Relaxed structures: Pd5Ag3

In Pd5Ag3, a fraction x of the Pd atoms was replaced by Ni. Every composition used one cell of 8 atoms with 5 of these sites, and the atoms and the lattice relaxed.

Pd5Ag3 (Fmmm), relaxed in PBEsol (VASP):
{"group": "Fmmm", "cell": {"a": 5.53, "b": 7.991, "c": 11.042}, "sites": [["Ag", "4b", 0, 0, 0.5], ["Ag", "8i", 0, 0, 0.2488], ["Pd", "4a", 0, 0, 0], ["Pd", "16j", 0.25, 0.25, 0.1237]]}
